Relaxed structures: Li2PtH6

In Li2PtH6, one Pt atom in 8 was replaced by Ga, Nb or In. All runs used one cell of 72 atoms, in which the atoms and the lattice relaxed.

Li2PtH6 (Fm-3m), relaxed in r2SCAN+D3(BJ):
{"group": "Fm-3m", "cell": {"a": 6.601}, "sites": [["H", "24e", 0, 0, 0.2466], ["Li", "8c", 0.25, 0.25, 0.25], ["Pt", "4a", 0, 0, 0]]}

Ga substituting for Pt in Li2PtH6 (Fm-3m), 1 in 8, spin-polarized, relaxed in r2SCAN:
{"group": "Fm-3m", "cell": {"a": 13.353}, "sites": [["Ga", "4a", 0, 0, 0], ["H", "24e", 0, 0, 0.1278], ["H", "24e", 0, 0, 0.3779], ["H", "48g", 0.1221, 0.25, 0.25], ["H", "96j", 0, 0.1278, 0.2494], ["Li", "32f", 0.1246, 0.1246, 0.3754], ["Li", "32f", 0.1266, 0.1266, 0.1266], ["Pt", "4b", 0, 0, 0.5], ["Pt", "24d", 0, 0.25, 0.25]]}

Ga substituting for Pt in Li2PtH6 (Fm-3m), 1 in 8, spin-polarized, relaxed in PBEsol:
{"group": "Fm-3m", "cell": {"a": 13.164}, "sites": [["Ga", "4a", 0, 0, 0], ["H", "24e", 0, 0, 0.1309], ["H", "24e", 0, 0, 0.3753], ["H", "48g", 0.1246, 0.25, 0.25], ["H", "96j", 0, 0.1251, 0.2491], ["Li", "32f", 0.1246, 0.1246, 0.3754], ["Li", "32f", 0.1265, 0.1265, 0.1265], ["Pt", "4b", 0, 0, 0.5], ["Pt", "24d", 0, 0.25, 0.25]]}

Ga substituting for Pt in Li2PtH6 (Fm-3m), 1 in 8, spin-polarized, relaxed in r2SCAN+D3(BJ):
{"group": "Fm-3m", "cell": {"a": 13.175}, "sites": [["Ga", "4a", 0, 0, 0], ["H", "24e", 0, 0, 0.1291], ["H", "24e", 0, 0, 0.3764], ["H", "48g", 0.1235, 0.25, 0.25], ["H", "96j", 0, 0.1263, 0.2494], ["Li", "32f", 0.1246, 0.1246, 0.3754], ["Li", "32f", 0.1264, 0.1264, 0.1264], ["Pt", "4b", 0, 0, 0.5], ["Pt", "24d", 0, 0.25, 0.25]]}

In substituting for Pt in Li2PtH6 (Fm-3m), 1 in 8, spin-polarized, relaxed in r2SCAN:
{"group": "Fm-3m", "cell": {"a": 13.446}, "sites": [["H", "24e", 0, 0, 0.1392], ["H", "24e", 0, 0, 0.3786], ["H", "48g", 0.1213, 0.25, 0.25], ["H", "96j", 0, 0.1285, 0.2495], ["In", "4a", 0, 0, 0], ["Li", "32f", 0.1239, 0.1239, 0.3761], ["Li", "32f", 0.13, 0.13, 0.13], ["Pt", "4b", 0, 0, 0.5], ["Pt", "24d", 0, 0.25, 0.25]]}

In substituting for Pt in Li2PtH6 (Fm-3m), 1 in 8, spin-polarized, relaxed in PBEsol:
{"group": "Fm-3m", "cell": {"a": 13.245}, "sites": [["H", "24e", 0, 0, 0.1422], ["H", "24e", 0, 0, 0.376], ["H", "48g", 0.1239, 0.25, 0.25], ["H", "96j", 0, 0.1258, 0.249], ["In", "4a", 0, 0, 0], ["Li", "32f", 0.124, 0.124, 0.376], ["Li", "32f", 0.1298, 0.1298, 0.1298], ["Pt", "4b", 0, 0, 0.5], ["Pt", "24d", 0, 0.25, 0.25]]}

In substituting for Pt in Li2PtH6 (Fm-3m), 1 in 8, spin-polarized, relaxed in r2SCAN+D3(BJ):
{"group": "Fm-3m", "cell": {"a": 13.266}, "sites": [["H", "24e", 0, 0, 0.1407], ["H", "24e", 0, 0, 0.3771], ["H", "48g", 0.1228, 0.25, 0.25], ["H", "96j", 0, 0.127, 0.2494], ["In", "4a", 0, 0, 0], ["Li", "32f", 0.124, 0.124, 0.376], ["Li", "32f", 0.1299, 0.1299, 0.1299], ["Pt", "4b", 0, 0, 0.5], ["Pt", "24d", 0, 0.25, 0.25]]}
